Relaxed structures: ZnS

In ZnS, a fraction x of the S atoms was replaced by Te. Every composition used one cell of 16 atoms with 8 of these sites, and the atoms and the lattice relaxed.

Zn4TeS3 (P63mc), relaxed in PBEsol (our DFT code):
{"group": "P6_3mc", "cell": {"a": 7.814, "c": 6.413}, "sites": [["S", "6c", 0.1637, 0.3274, 0.1253], ["Te", "2b", "1/3", "2/3", 0.6274], ["Zn", "2b", "1/3", "2/3", 0.0325], ["Zn", "6c", 0.1549, 0.3098, 0.4883]]}

Zn2TeS (Pmc21), relaxed in r2SCAN (our DFT code):
{"group": "Pmc2_1", "cell": {"a": 4.068, "b": 7.017, "c": 6.67}, "sites": [["S", "2b", 0.5, 0.1601, 0.3749], ["Te", "2a", 0, 0.3284, 0.873], ["Zn", "2a", 0, 0.3088, 0.479], ["Zn", "2b", 0.5, 0.1436, 0.0226]]}

Zn2TeS (Pmc21), relaxed in PBEsol (our DFT code):
{"group": "Pmc2_1", "cell": {"a": 4.036, "b": 6.968, "c": 6.62}, "sites": [["S", "2b", 0.5, 0.1598, 0.3751], ["Te", "2a", 0, 0.3291, 0.873], ["Zn", "2a", 0, 0.3082, 0.4787], ["Zn", "2b", 0.5, 0.1437, 0.0229]]}

Zn2TeS (Pmc21), relaxed in LDA (SIESTA):
{"group": "Pmc2_1", "cell": {"a": 3.998, "b": 6.886, "c": 6.528}, "sites": [["S", "2b", 0.5, 0.1629, 0.3752], ["Te", "2a", 0, 0.327, 0.874], ["Zn", "2a", 0, 0.3077, 0.4768], ["Zn", "2b", 0.5, 0.1387, 0.0236]]}

Zn8Te7S (P3m1), relaxed in PBEsol (our DFT code):
{"group": "P3m1", "cell": {"a": 8.436, "c": 6.929}, "sites": [["S", "1a", 0, 0, 0.1202], ["Te", "1c", "2/3", "1/3", 0.6308], ["Te", "3d", 0.0038, 0.5019, 0.1265], ["Te", "3d", 0.162, 0.3239, 0.625], ["Zn", "1a", 0, 0, 0.4598], ["Zn", "1c", "2/3", "1/3", 0.0079], ["Zn", "3d", 0.0012, 0.5006, 0.504], ["Zn", "3d", 0.154, 0.308, 0.0056]]}
